Relaxed structures from a DFT study of C on Si's site in RuSi (P213)

They can include metastable forms and reference structures, such as a clean host or a free molecule. Learned potentials proposed many of the starting structures, and made any amorphous part.

A periodic cell (CRu36Si35), relaxed in r2SCAN:
72
Lattice="0 -4.7051 -9.4102 -9.4102 0 4.7051 -4.7051 9.4102 0" pbc="T T T"
Ru -5.245 2.957 -7.633
Si -2.78 -2.761 -7.471
Si -5.126 -4.302 -6.664
Si -5.13 0.407 -6.662
Si -5.077 5.141 -6.599
Ru -2.936 -0.56 -6.488
Ru -7.619 -0.545 -6.53
Ru -7.625 4.147 -6.501
Ru -6.452 -2.893 -5.317
Ru -1.815 -2.92 -5.253
Ru -11.193 1.784 -5.277
Ru -6.497 1.795 -5.292
Si -8.972 -1.897 -5.079
Si -4.294 -1.935 -5.107
Si -8.999 2.76 -5.128
Si -4.291 2.754 -5.117
Si -11.359 -0.413 -4.294
Si -6.637 -0.409 -4.349
Si -1.953 -0.427 -4.287
Si -11.297 4.334 -4.269
Si -6.651 4.286 -4.295
Ru -8.834 0.542 -4.153
Ru -4.166 0.543 -4.144
Ru -8.862 5.256 -4.134
Ru -4.141 5.274 -4.146
Ru -8.656 -3.962 -3.96
Ru -10.018 -1.757 -2.895
Ru -5.388 -1.836 -2.917
Ru -9.968 2.873 -2.914
Ru -5.272 2.904 -2.922
Ru -5.279 7.614 -2.895
Si -12.175 1.937 -2.76
Si -7.471 1.926 -2.785
Si -2.764 1.917 -2.755
Si -7.489 6.635 -2.764
C -7.32 -2.606 -2.613
Si -5.134 0.381 -1.954
Si -9.814 0.406 -1.934
Si -9.819 5.058 -1.933
Si -5.12 5.109 -1.931
Ru -7.621 -0.674 -1.822
Ru -2.928 -0.574 -1.803
Ru -7.608 4.13 -1.785
Ru -2.909 4.135 -1.795
Ru -12.294 4.107 -1.736
Ru -11.233 6.487 -0.673
Ru -11.193 1.758 -0.552
Ru -6.505 1.752 -0.59
Ru -6.508 6.498 -0.559
Ru -1.749 1.768 -0.54
Si -9.046 -1.937 -0.399
Si -8.999 2.744 -0.416
Si -4.3 2.754 -0.433
Si -9.021 7.466 -0.428
Si -4.289 7.486 -0.401
Si -6.655 -0.431 0.391
Si -11.34 4.301 0.433
Si -6.654 4.3 0.407
Si -6.641 9.001 0.408
Ru -4.14 0.559 0.547
Ru -8.877 5.267 0.537
Ru -8.841 0.534 0.552
Ru -4.139 5.279 0.556
Ru -5.275 2.916 1.75
Ru -9.97 2.892 1.788
Ru -10.005 7.603 1.763
Si -7.473 1.944 1.921
Si -12.202 6.663 1.943
Si -7.467 6.662 1.905
Si -9.807 0.415 2.777
Si -9.834 5.105 2.752
Ru -12.326 8.874 2.955

A periodic cell (CRu80Si79), relaxed in r2SCAN:
160
Lattice="4.7051 9.4102 9.4102 9.4102 -4.7051 9.4102 4.7051 9.4102 -9.4102" pbc="T T T"
Ru 6.524 8.814 -6.446
Si 5.126 7.468 -5.12
Si 7.482 9.006 -4.278
Si 7.459 13.693 -4.305
Ru 5.275 5.275 -4.148
Ru 5.271 9.986 -4.148
Ru 4.144 7.631 -2.924
Ru 8.854 7.616 -2.911
Ru 8.828 12.319 -2.937
Si 6.652 6.643 -2.77
Si 6.635 11.354 -2.77
Si 4.295 5.125 -1.952
Si 9.005 5.116 -1.933
Si 8.997 9.819 -1.939
Si 8.993 14.524 -1.937
Ru 6.5 4.144 -1.793
Ru 6.495 8.847 -1.793
Ru 11.201 8.841 -1.789
Ru 2.963 1.819 -0.595
Ru 7.619 6.49 -0.561
Ru 7.621 11.202 -0.571
Ru 12.373 6.491 -0.53
Si 5.129 2.777 -0.404
Si 5.124 7.468 -0.416
Si 9.824 7.472 -0.411
Si 9.821 12.176 -0.414
Si 2.771 4.302 0.367
Si 7.469 4.292 0.412
Si 12.193 4.31 0.429
Si 7.47 8.999 0.411
Si 12.169 8.998 0.42
Si 7.473 13.709 0.414
Ru 5.255 5.251 0.557
Ru 9.981 5.279 0.563
Ru 5.269 9.972 0.562
Ru 9.969 9.974 0.559
Ru 9.974 14.687 0.572
Ru 0.747 0.747 0.746
Ru 4.028 2.888 1.79
Ru 8.841 2.923 1.792
Ru 4.144 7.612 1.786
Ru 8.838 7.62 1.788
Ru 13.518 7.669 1.818
Ru 8.846 12.326 1.785
Ru 8.881 17.08 1.786
Si 6.64 1.932 1.939
Si 6.636 6.638 1.936
Si 11.348 11.343 1.942
Si 6.643 11.351 1.936
Si 11.363 16.051 1.949
Si 11.347 6.653 1.952
C 2.098 2.1 2.099
Si 4.301 0.367 2.773
Si 4.281 5.102 2.754
Si 8.996 5.121 2.765
Si 13.748 5.151 2.814
Si 8.985 9.824 2.763
Si 13.711 9.834 2.776
Si 9.002 14.53 2.767
Ru 6.467 4.124 2.908
Ru 11.199 4.145 2.916
Ru 6.489 8.842 2.919
Ru 11.173 8.852 2.932
Ru 11.204 13.546 2.915
Ru 2.888 1.791 4.033
Ru 7.611 1.787 4.14
Ru 12.33 1.795 4.13
Ru 7.61 6.487 4.137
Ru 7.618 11.2 4.137
Ru 12.325 11.199 4.148
Ru 12.35 15.879 4.148
Ru 12.304 6.497 4.157
Si 5.101 2.753 4.284
Si 9.816 2.772 4.286
Si 5.112 7.465 4.293
Si 9.809 7.47 4.298
Si 14.482 7.478 4.304
Si 9.823 12.175 4.283
Si 14.529 12.173 4.296
Si 7.47 -0.415 5.124
Si 7.459 4.287 5.113
Si 12.166 4.292 5.118
Si 7.468 8.999 5.121
Si 12.162 8.997 5.125
Si 7.47 13.712 5.11
Si 12.179 13.692 5.122
Ru 5.251 0.556 5.257
Ru 9.968 0.572 5.257
Ru 5.263 5.265 5.269
Ru 9.96 5.266 5.271
Ru 5.275 9.972 5.28
Ru 9.966 9.977 5.274
Ru 14.676 9.963 5.256
Ru 14.695 14.672 5.281
Ru 8.85 -1.787 6.496
Ru 8.837 2.914 6.49
Ru 4.146 7.619 6.501
Ru 8.831 7.621 6.497
Ru 13.543 7.631 6.506
Ru 8.851 12.345 6.472
Ru 13.561 12.322 6.5
Si 6.636 1.934 6.642
Si 11.351 1.944 6.631
Si 11.336 6.646 6.649
Si 16.057 11.347 6.646
Si 6.652 11.362 6.642
Si 11.347 11.352 6.645
Si 6.661 -2.779 6.668
Si 6.627 6.661 6.656
Si 8.994 0.416 7.463
Si 8.987 5.112 7.473
Si 13.701 5.121 7.47
Si 8.992 9.828 7.468
Si 13.702 9.83 7.473
Ru 11.2 -0.547 7.599
Ru 6.486 4.137 7.621
Ru 11.194 4.14 7.616
Ru 11.189 8.847 7.63
Ru 15.905 8.853 7.62
Ru 15.918 13.553 7.632
Ru 6.488 8.877 7.67
Ru 7.623 1.784 8.845
Ru 12.333 1.798 8.837
Ru 7.62 6.491 8.849
Ru 12.325 6.491 8.848
Ru 12.324 11.201 8.851
Ru 17.04 11.209 8.853
Si 9.854 -1.892 9.04
Si 9.824 2.763 8.994
Si 5.133 7.486 9.016
Si 9.821 7.461 8.995
Si 14.529 7.473 8.997
Si 14.532 12.185 9.004
Si 7.468 4.288 9.825
Si 12.179 4.286 9.819
Si 12.175 8.997 9.828
Si 7.518 9.041 9.855
Ru 9.984 0.556 9.975
Ru 9.978 5.256 9.971
Ru 9.966 9.977 9.984
Ru 14.681 9.984 9.975
Ru 8.849 2.906 11.2
Ru 8.862 7.599 11.2
Ru 13.556 7.622 11.197
Si 11.351 1.932 11.343
Si 11.356 6.634 11.349
Si 16.078 11.364 11.336
Si 9.007 5.106 12.176
Si 13.703 5.111 12.177
Si 13.704 9.826 12.175
Ru 11.199 -0.672 12.3
Ru 11.204 4.13 12.332
Ru 11.207 8.837 12.333
Ru 15.905 8.849 12.324
Ru 12.321 1.768 13.539
Ru 12.334 6.488 13.552
Si 9.835 7.455 13.707
Si 14.532 7.469 13.703
Si 12.188 4.29 14.534
Si 13.719 5.128 16.899

A periodic cell (CRu36Si35), relaxed in HSE06:
72
Lattice="0 -4.7051 -9.4102 -9.4102 0 4.7051 -4.7051 9.4102 0" pbc="T T T"
Ru -5.253 2.967 -7.637
Si -2.772 -2.757 -7.466
Si -5.123 -4.301 -6.664
Si -5.125 0.403 -6.666
Si -5.066 5.143 -6.606
Ru -7.634 -0.559 -6.516
Ru -2.952 -0.574 -6.475
Ru -7.64 4.133 -6.491
Ru -6.44 -2.899 -5.322
Ru -1.8 -2.93 -5.263
Ru -11.18 1.775 -5.29
Ru -6.481 1.785 -5.301
Si -8.97 -1.905 -5.068
Si -4.296 -1.944 -5.102
Si -9.002 2.754 -5.124
Si -4.288 2.751 -5.113
Si -6.646 -0.412 -4.35
Si -11.361 -0.408 -4.295
Si -1.958 -0.424 -4.293
Si -11.307 4.343 -4.269
Si -6.656 4.286 -4.302
Ru -8.825 0.554 -4.146
Ru -4.158 0.555 -4.131
Ru -8.853 5.263 -4.123
Ru -4.133 5.286 -4.131
Ru -8.659 -3.962 -3.96
Ru -5.398 -1.826 -2.925
Ru -10.018 -1.745 -2.903
Ru -9.972 2.89 -2.926
Ru -5.281 2.917 -2.933
Ru -5.286 7.628 -2.908
Si -12.168 1.941 -2.756
Si -7.467 1.927 -2.781
Si -2.758 1.922 -2.755
Si -7.485 6.637 -2.76
C -7.32 -2.61 -2.617
Si -5.133 0.378 -1.959
Si -9.811 0.402 -1.941
Si -9.823 5.06 -1.939
Si -5.116 5.107 -1.935
Ru -7.635 -0.694 -1.816
Ru -2.946 -0.587 -1.789
Ru -7.628 4.116 -1.774
Ru -2.921 4.121 -1.782
Ru -12.309 4.097 -1.729
Ru -11.227 6.485 -0.689
Ru -11.18 1.746 -0.564
Ru -6.493 1.744 -0.601
Ru -1.742 1.765 -0.553
Ru -6.494 6.488 -0.571
Si -9.045 -1.946 -0.4
Si -9.004 2.739 -0.412
Si -4.302 2.75 -0.429
Si -9.024 7.458 -0.423
Si -4.29 7.485 -0.395
Si -6.661 -0.427 0.384
Si -11.348 4.305 0.421
Si -6.659 4.3 0.403
Si -6.643 9.006 0.405
Ru -8.865 5.277 0.549
Ru -8.831 0.547 0.566
Ru -4.132 0.568 0.558
Ru -4.131 5.293 0.566
Ru -5.281 2.928 1.739
Ru -9.98 2.908 1.778
Ru -10.009 7.62 1.753
Si -7.467 1.948 1.929
Si -12.194 6.668 1.946
Si -7.462 6.662 1.912
Si -9.803 0.414 2.776
Si -9.83 5.104 2.751
Ru -12.337 8.863 2.965

A periodic cell (CRu36Si35), relaxed in DD-RSH-CAM:
72
Lattice="0 -4.7051 -9.4102 -9.4102 0 4.7051 -4.7051 9.4102 0" pbc="T T T"
Ru -5.249 2.962 -7.635
Si -2.775 -2.758 -7.467
Si -5.124 -4.302 -6.665
Si -5.127 0.406 -6.666
Si -5.069 5.143 -6.606
Ru -7.627 -0.552 -6.52
Ru -2.947 -0.567 -6.479
Ru -7.634 4.141 -6.495
Ru -6.444 -2.897 -5.321
Ru -1.806 -2.926 -5.258
Ru -11.183 1.777 -5.284
Ru -6.487 1.789 -5.295
Si -8.97 -1.904 -5.071
Si -4.296 -1.94 -5.103
Si -9.001 2.757 -5.125
Si -4.289 2.753 -5.115
Si -11.361 -0.411 -4.294
Si -6.643 -0.413 -4.35
Si -1.957 -0.426 -4.29
Si -11.305 4.34 -4.268
Si -6.655 4.286 -4.299
Ru -8.829 0.55 -4.15
Ru -4.163 0.551 -4.138
Ru -8.858 5.26 -4.128
Ru -4.135 5.283 -4.139
Ru -8.659 -3.964 -3.962
Ru -5.395 -1.832 -2.919
Ru -10.017 -1.75 -2.9
Ru -9.97 2.882 -2.92
Ru -5.277 2.911 -2.928
Ru -5.282 7.622 -2.902
Si -12.171 1.94 -2.757
Si -7.468 1.926 -2.781
Si -2.76 1.92 -2.754
Si -7.487 6.637 -2.761
C -7.32 -2.609 -2.615
Si -5.134 0.379 -1.958
Si -9.812 0.402 -1.939
Si -9.823 5.059 -1.937
Si -5.118 5.108 -1.935
Ru -7.629 -0.689 -1.819
Ru -2.939 -0.58 -1.795
Ru -7.621 4.123 -1.778
Ru -2.917 4.129 -1.788
Ru -12.303 4.101 -1.731
Ru -11.23 6.487 -0.684
Ru -11.184 1.75 -0.558
Ru -6.497 1.746 -0.595
Ru -6.498 6.493 -0.565
Ru -1.744 1.766 -0.547
Si -9.046 -1.942 -0.401
Si -9.002 2.741 -0.413
Si -4.301 2.752 -0.431
Si -9.023 7.462 -0.425
Si -4.289 7.487 -0.397
Si -6.66 -0.429 0.387
Si -11.345 4.302 0.425
Si -6.658 4.3 0.404
Si -6.642 9.004 0.406
Ru -8.871 5.274 0.543
Ru -8.836 0.542 0.56
Ru -4.137 0.565 0.551
Ru -4.135 5.288 0.56
Ru -5.277 2.924 1.744
Ru -9.974 2.9 1.784
Ru -10.006 7.611 1.758
Si -7.468 1.947 1.927
Si -12.196 6.667 1.945
Si -7.464 6.663 1.91
Si -9.805 0.414 2.777
Si -9.831 5.103 2.751
Ru -12.332 8.868 2.961
